Relaxed structures: MgCdSeS

Biaxial strain was applied to MgCdSeS in the (001) plane. Positive strain is tensile. Indices refer to the conventional cell of the ordered crystal (Pmm2). The atoms and the rest of the lattice relaxed, so that the only stress is the imposed one.

MgCdSeS (Pmm2), relaxed in HSE06 (our DFT code):
{"group": "Pmm2", "cell": {"a": 3.865, "b": 5.45, "c": 7.749}, "sites": [["Cd", "1a", 0, 0, 0.6268], ["Cd", "1d", 0.5, 0.5, 0.3725], ["Mg", "1a", 0, 0, 0.1218], ["Mg", "1d", 0.5, 0.5, 0.8784], ["S", "1c", 0.5, 0, 0.3648], ["S", "1c", 0.5, 0, 0.8852], ["Se", "1b", 0, 0.5, 0.1166], ["Se", "1b", 0, 0.5, 0.634]]}

MgCdSeS (Pmm2), relaxed in rVV10 (our DFT code):
{"group": "Pmm2", "cell": {"a": 3.913, "b": 5.516, "c": 7.852}, "sites": [["Cd", "1a", 0, 0, 0.6255], ["Cd", "1d", 0.5, 0.5, 0.3733], ["Mg", "1a", 0, 0, 0.1207], ["Mg", "1d", 0.5, 0.5, 0.8794], ["S", "1c", 0.5, 0, 0.3626], ["S", "1c", 0.5, 0, 0.8865], ["Se", "1b", 0, 0.5, 0.1162], ["Se", "1b", 0, 0.5, 0.6358]]}

MgCdSeS (Pmm2), relaxed in r2SCAN+D4 (our DFT code):
{"group": "Pmm2", "cell": {"a": 3.853, "b": 5.432, "c": 7.727}, "sites": [["Cd", "1a", 0, 0, 0.6262], ["Cd", "1d", 0.5, 0.5, 0.373], ["Mg", "1a", 0, 0, 0.1216], ["Mg", "1d", 0.5, 0.5, 0.8785], ["S", "1c", 0.5, 0, 0.3647], ["S", "1c", 0.5, 0, 0.885], ["Se", "1b", 0, 0.5, 0.1168], ["Se", "1b", 0, 0.5, 0.6341]]}

MgCdSeS (Pmm2), relaxed in HSE03 (our DFT code):
{"group": "Pmm2", "cell": {"a": 3.869, "b": 5.454, "c": 7.757}, "sites": [["Cd", "1a", 0, 0, 0.6268], ["Cd", "1d", 0.5, 0.5, 0.3725], ["Mg", "1a", 0, 0, 0.1218], ["Mg", "1d", 0.5, 0.5, 0.8784], ["S", "1c", 0.5, 0, 0.3647], ["S", "1c", 0.5, 0, 0.8852], ["Se", "1b", 0, 0.5, 0.1165], ["Se", "1b", 0, 0.5, 0.634]]}

MgCdSeS (Pmm2), -0.75% biaxial strain in the (001) plane, relaxed in HSE06 (our DFT code):
{"group": "Pmm2", "cell": {"a": 3.836, "b": 5.409, "c": 7.793}, "sites": [["Cd", "1a", 0, 0, 0.6269], ["Cd", "1d", 0.5, 0.5, 0.3725], ["Mg", "1a", 0, 0, 0.1215], ["Mg", "1d", 0.5, 0.5, 0.8786], ["S", "1c", 0.5, 0, 0.3644], ["S", "1c", 0.5, 0, 0.8854], ["Se", "1b", 0, 0.5, 0.1164], ["Se", "1b", 0, 0.5, 0.6343]]}

MgCdSeS (Pmm2), -0.75% biaxial strain in the (001) plane, relaxed in PBEsol (VASP):
{"group": "Pmm2", "cell": {"a": 3.817, "b": 5.375, "c": 7.744}, "sites": [["Cd", "1a", 0, 0, 0.6267], ["Cd", "1d", 0.5, 0.5, 0.3728], ["Mg", "1a", 0, 0, 0.1225], ["Mg", "1d", 0.5, 0.5, 0.8778], ["S", "1c", 0.5, 0, 0.3656], ["S", "1c", 0.5, 0, 0.8844], ["Se", "1b", 0, 0.5, 0.1172], ["Se", "1b", 0, 0.5, 0.6329]]}

MgCdSeS (Pmm2), -0.75% biaxial strain in the (001) plane, relaxed in r2SCAN (our DFT code):
{"group": "Pmm2", "cell": {"a": 3.84, "b": 5.412, "c": 7.8}, "sites": [["Cd", "1a", 0, 0, 0.6262], ["Cd", "1d", 0.5, 0.5, 0.373], ["Mg", "1a", 0, 0, 0.1214], ["Mg", "1d", 0.5, 0.5, 0.8787], ["S", "1c", 0.5, 0, 0.3646], ["S", "1c", 0.5, 0, 0.8851], ["Se", "1b", 0, 0.5, 0.1168], ["Se", "1b", 0, 0.5, 0.6343]]}

MgCdSeS (Pmm2), -0.75% biaxial strain in the (001) plane, relaxed in r2SCAN+D4 (our DFT code):
{"group": "Pmm2", "cell": {"a": 3.824, "b": 5.391, "c": 7.769}, "sites": [["Cd", "1a", 0, 0, 0.6262], ["Cd", "1d", 0.5, 0.5, 0.373], ["Mg", "1a", 0, 0, 0.1214], ["Mg", "1d", 0.5, 0.5, 0.8787], ["S", "1c", 0.5, 0, 0.3643], ["S", "1c", 0.5, 0, 0.8852], ["Se", "1b", 0, 0.5, 0.1167], ["Se", "1b", 0, 0.5, 0.6345]]}

MgCdSeS (Pmm2), -0.75% biaxial strain in the (001) plane, relaxed in HSE03 (our DFT code):
{"group": "Pmm2", "cell": {"a": 3.84, "b": 5.413, "c": 7.8}, "sites": [["Cd", "1a", 0, 0, 0.6269], ["Cd", "1d", 0.5, 0.5, 0.3724], ["Mg", "1a", 0, 0, 0.1215], ["Mg", "1d", 0.5, 0.5, 0.8787], ["S", "1c", 0.5, 0, 0.3643], ["S", "1c", 0.5, 0, 0.8854], ["Se", "1b", 0, 0.5, 0.1164], ["Se", "1b", 0, 0.5, 0.6344]]}

MgCdSeS (Pmm2), -1.5% biaxial strain in the (001) plane, relaxed in HSE06 (our DFT code):
{"group": "Pmm2", "cell": {"a": 3.807, "b": 5.368, "c": 7.838}, "sites": [["Cd", "1a", 0, 0, 0.6269], ["Cd", "1d", 0.5, 0.5, 0.3724], ["Mg", "1a", 0, 0, 0.1213], ["Mg", "1d", 0.5, 0.5, 0.8789], ["S", "1c", 0.5, 0, 0.364], ["S", "1c", 0.5, 0, 0.8856], ["Se", "1b", 0, 0.5, 0.1163], ["Se", "1b", 0, 0.5, 0.6347]]}

MgCdSeS (Pmm2), -1.5% biaxial strain in the (001) plane, relaxed in PBEsol (VASP):
{"group": "Pmm2", "cell": {"a": 3.789, "b": 5.335, "c": 7.791}, "sites": [["Cd", "1a", 0, 0, 0.6267], ["Cd", "1d", 0.5, 0.5, 0.3728], ["Mg", "1a", 0, 0, 0.1223], ["Mg", "1d", 0.5, 0.5, 0.878], ["S", "1c", 0.5, 0, 0.3652], ["S", "1c", 0.5, 0, 0.8846], ["Se", "1b", 0, 0.5, 0.1171], ["Se", "1b", 0, 0.5, 0.6333]]}

MgCdSeS (Pmm2), -1.5% biaxial strain in the (001) plane, relaxed in r2SCAN (our DFT code):
{"group": "Pmm2", "cell": {"a": 3.811, "b": 5.371, "c": 7.845}, "sites": [["Cd", "1a", 0, 0, 0.6262], ["Cd", "1d", 0.5, 0.5, 0.3729], ["Mg", "1a", 0, 0, 0.1211], ["Mg", "1d", 0.5, 0.5, 0.879], ["S", "1c", 0.5, 0, 0.3642], ["S", "1c", 0.5, 0, 0.8853], ["Se", "1b", 0, 0.5, 0.1166], ["Se", "1b", 0, 0.5, 0.6347]]}

MgCdSeS (Pmm2), -1.5% biaxial strain in the (001) plane, relaxed in r2SCAN+D4 (our DFT code):
{"group": "Pmm2", "cell": {"a": 3.795, "b": 5.35, "c": 7.814}, "sites": [["Cd", "1a", 0, 0, 0.6262], ["Cd", "1d", 0.5, 0.5, 0.373], ["Mg", "1a", 0, 0, 0.1211], ["Mg", "1d", 0.5, 0.5, 0.879], ["S", "1c", 0.5, 0, 0.3639], ["S", "1c", 0.5, 0, 0.8854], ["Se", "1b", 0, 0.5, 0.1165], ["Se", "1b", 0, 0.5, 0.6349]]}

MgCdSeS (Pmm2), -1.5% biaxial strain in the (001) plane, relaxed in HSE03 (our DFT code):
{"group": "Pmm2", "cell": {"a": 3.811, "b": 5.372, "c": 7.846}, "sites": [["Cd", "1a", 0, 0, 0.6269], ["Cd", "1d", 0.5, 0.5, 0.3724], ["Mg", "1a", 0, 0, 0.1213], ["Mg", "1d", 0.5, 0.5, 0.8789], ["S", "1c", 0.5, 0, 0.3639], ["S", "1c", 0.5, 0, 0.8856], ["Se", "1b", 0, 0.5, 0.1163], ["Se", "1b", 0, 0.5, 0.6347]]}

MgCdSeS (Pmm2), -2.25% biaxial strain in the (001) plane, relaxed in HSE06 (our DFT code):
{"group": "Pmm2", "cell": {"a": 3.778, "b": 5.327, "c": 7.886}, "sites": [["Cd", "1a", 0, 0, 0.6268], ["Cd", "1d", 0.5, 0.5, 0.3724], ["Mg", "1a", 0, 0, 0.121], ["Mg", "1d", 0.5, 0.5, 0.8791], ["S", "1c", 0.5, 0, 0.3636], ["S", "1c", 0.5, 0, 0.8857], ["Se", "1b", 0, 0.5, 0.1162], ["Se", "1b", 0, 0.5, 0.6351]]}

MgCdSeS (Pmm2), -2.25% biaxial strain in the (001) plane, relaxed in PBEsol (VASP):
{"group": "Pmm2", "cell": {"a": 3.76, "b": 5.294, "c": 7.841}, "sites": [["Cd", "1a", 0, 0, 0.6266], ["Cd", "1d", 0.5, 0.5, 0.3728], ["Mg", "1a", 0, 0, 0.1219], ["Mg", "1d", 0.5, 0.5, 0.8783], ["S", "1c", 0.5, 0, 0.3647], ["S", "1c", 0.5, 0, 0.8847], ["Se", "1b", 0, 0.5, 0.1171], ["Se", "1b", 0, 0.5, 0.6338]]}

MgCdSeS (Pmm2), -2.25% biaxial strain in the (001) plane, relaxed in r2SCAN (our DFT code):
{"group": "Pmm2", "cell": {"a": 3.781, "b": 5.33, "c": 7.892}, "sites": [["Cd", "1a", 0, 0, 0.6262], ["Cd", "1d", 0.5, 0.5, 0.3729], ["Mg", "1a", 0, 0, 0.1208], ["Mg", "1d", 0.5, 0.5, 0.8792], ["S", "1c", 0.5, 0, 0.3637], ["S", "1c", 0.5, 0, 0.8854], ["Se", "1b", 0, 0.5, 0.1166], ["Se", "1b", 0, 0.5, 0.6351]]}

MgCdSeS (Pmm2), -2.25% biaxial strain in the (001) plane, relaxed in rVV10 (our DFT code):
{"group": "Pmm2", "cell": {"a": 3.825, "b": 5.392, "c": 7.991}, "sites": [["Cd", "1a", 0, 0, 0.625], ["Cd", "1d", 0.5, 0.5, 0.3736], ["Mg", "1a", 0, 0, 0.1196], ["Mg", "1d", 0.5, 0.5, 0.8804], ["S", "1c", 0.5, 0, 0.3612], ["S", "1c", 0.5, 0, 0.8868], ["Se", "1b", 0, 0.5, 0.1162], ["Se", "1b", 0, 0.5, 0.6374]]}

MgCdSeS (Pmm2), -2.25% biaxial strain in the (001) plane, relaxed in r2SCAN+D4 (our DFT code):
{"group": "Pmm2", "cell": {"a": 3.766, "b": 5.31, "c": 7.861}, "sites": [["Cd", "1a", 0, 0, 0.6261], ["Cd", "1d", 0.5, 0.5, 0.373], ["Mg", "1a", 0, 0, 0.1208], ["Mg", "1d", 0.5, 0.5, 0.8793], ["S", "1c", 0.5, 0, 0.3635], ["S", "1c", 0.5, 0, 0.8855], ["Se", "1b", 0, 0.5, 0.1165], ["Se", "1b", 0, 0.5, 0.6353]]}

MgCdSeS (Pmm2), -2.25% biaxial strain in the (001) plane, relaxed in HSE03 (our DFT code):
{"group": "Pmm2", "cell": {"a": 3.782, "b": 5.331, "c": 7.894}, "sites": [["Cd", "1a", 0, 0, 0.6268], ["Cd", "1d", 0.5, 0.5, 0.3724], ["Mg", "1a", 0, 0, 0.121], ["Mg", "1d", 0.5, 0.5, 0.8792], ["S", "1c", 0.5, 0, 0.3635], ["S", "1c", 0.5, 0, 0.8858], ["Se", "1b", 0, 0.5, 0.1162], ["Se", "1b", 0, 0.5, 0.6352]]}

MgCdSeS (Pmm2), -2.25% biaxial strain in the (001) plane, other dimensions held, relaxed in HSE06 (our DFT code):
{"group": "Pmm2", "cell": {"a": 3.778, "b": 5.327, "c": 7.749}, "sites": [["Cd", "1a", 0, 0, 0.6267], ["Cd", "1d", 0.5, 0.5, 0.3726], ["Mg", "1a", 0, 0, 0.1215], ["Mg", "1d", 0.5, 0.5, 0.8788], ["S", "1c", 0.5, 0, 0.3637], ["S", "1c", 0.5, 0, 0.8857], ["Se", "1b", 0, 0.5, 0.1161], ["Se", "1b", 0, 0.5, 0.635]]}

MgCdSeS (Pmm2), -2.25% biaxial strain in the (001) plane, other dimensions held, relaxed in PBEsol (VASP):
{"group": "Pmm2", "cell": {"a": 3.76, "b": 5.294, "c": 7.699}, "sites": [["Cd", "1a", 0, 0, 0.6266], ["Cd", "1d", 0.5, 0.5, 0.3729], ["Mg", "1a", 0, 0, 0.1223], ["Mg", "1d", 0.5, 0.5, 0.878], ["S", "1c", 0.5, 0, 0.3649], ["S", "1c", 0.5, 0, 0.8848], ["Se", "1b", 0, 0.5, 0.1168], ["Se", "1b", 0, 0.5, 0.6338]]}

MgCdSeS (Pmm2), -2.25% biaxial strain in the (001) plane, other dimensions held, relaxed in r2SCAN (our DFT code):
{"group": "Pmm2", "cell": {"a": 3.781, "b": 5.33, "c": 7.758}, "sites": [["Cd", "1a", 0, 0, 0.6261], ["Cd", "1d", 0.5, 0.5, 0.3731], ["Mg", "1a", 0, 0, 0.1213], ["Mg", "1d", 0.5, 0.5, 0.8789], ["S", "1c", 0.5, 0, 0.3639], ["S", "1c", 0.5, 0, 0.8854], ["Se", "1b", 0, 0.5, 0.1164], ["Se", "1b", 0, 0.5, 0.635]]}

MgCdSeS (Pmm2), -2.25% biaxial strain in the (001) plane, other dimensions held, relaxed in r2SCAN+D4 (our DFT code):
{"group": "Pmm2", "cell": {"a": 3.766, "b": 5.31, "c": 7.727}, "sites": [["Cd", "1a", 0, 0, 0.626], ["Cd", "1d", 0.5, 0.5, 0.3732], ["Mg", "1a", 0, 0, 0.1213], ["Mg", "1d", 0.5, 0.5, 0.8789], ["S", "1c", 0.5, 0, 0.3636], ["S", "1c", 0.5, 0, 0.8855], ["Se", "1b", 0, 0.5, 0.1163], ["Se", "1b", 0, 0.5, 0.6353]]}

MgCdSeS (Pmm2), -2.25% biaxial strain in the (001) plane, other dimensions held, relaxed in HSE03 (our DFT code):
{"group": "Pmm2", "cell": {"a": 3.782, "b": 5.331, "c": 7.757}, "sites": [["Cd", "1a", 0, 0, 0.6267], ["Cd", "1d", 0.5, 0.5, 0.3726], ["Mg", "1a", 0, 0, 0.1214], ["Mg", "1d", 0.5, 0.5, 0.8788], ["S", "1c", 0.5, 0, 0.3636], ["S", "1c", 0.5, 0, 0.8857], ["Se", "1b", 0, 0.5, 0.1161], ["Se", "1b", 0, 0.5, 0.635]]}
